Relaxed structures: MoSeTe

Shear strain was applied to MoSeTe between [11-20] and [0001]. The strain is the decrease of the right angle between them, in hundredths of a radian. Only the atoms relaxed in the strained cells.

MoSeTe (P3m1), +1.5% shear strain between [11-20] and [0001], relaxed in rev-vdW-DF2 (VASP):
12
Lattice="1.7092 0.0128 2.9605 1.7092 0.0128 -2.9605 0.2031 27.0668 0" pbc="T T T"
Mo 1.718 3.535 -0.995
Se 1.823 8.267 -0.981
Te 1.801 11.762 -0.981
Mo 1.837 17.083 -0.986
Te 1.887 21.971 -0.985
Se 1.864 25.467 -0.985
Te 1.729 1.661 0.979
Se 1.707 5.156 0.979
Mo 1.812 9.893 0.993
Te 1.849 15.209 0.987
Se 1.827 18.705 0.987
Mo 1.875 23.845 0.989

MoSeTe (P3m1), +3% shear strain between [11-20] and [0001], relaxed in rev-vdW-DF2 (VASP):
12
Lattice="1.7092 0.0256 2.9605 1.7092 0.0256 -2.9605 0.4061 27.0668 0" pbc="T T T"
Mo 1.717 3.547 -1.029
Se 1.949 8.284 -0.953
Te 1.903 11.778 -0.953
Mo 1.971 17.096 -0.978
Te 2.056 21.983 -0.987
Se 2.01 25.478 -0.988
Te 1.741 1.674 0.945
Se 1.696 5.167 0.945
Mo 1.927 9.909 1.02
Te 1.996 15.222 0.996
Se 1.95 18.717 0.995
Mo 2.031 23.856 0.986

MoSeTe (P3m1), +4.5% shear strain between [11-20] and [0001], relaxed in rev-vdW-DF2 (VASP):
12
Lattice="1.7092 0.0384 2.9605 1.7092 0.0384 -2.9605 0.6092 27.0668 0" pbc="T T T"
Mo 1.682 3.55 -1.087
Mo 2.114 17.111 -0.964
Te 2.211 21.989 -0.988
Se 2.14 25.482 -0.99
Se 2.115 8.312 -0.906
Te 2.045 11.804 -0.908
Te 1.719 1.677 0.887
Se 1.649 5.169 0.885
Te 2.152 15.239 1.01
Se 2.082 18.733 1.008
Mo 2.173 23.861 0.984
Mo 2.082 9.936 1.067
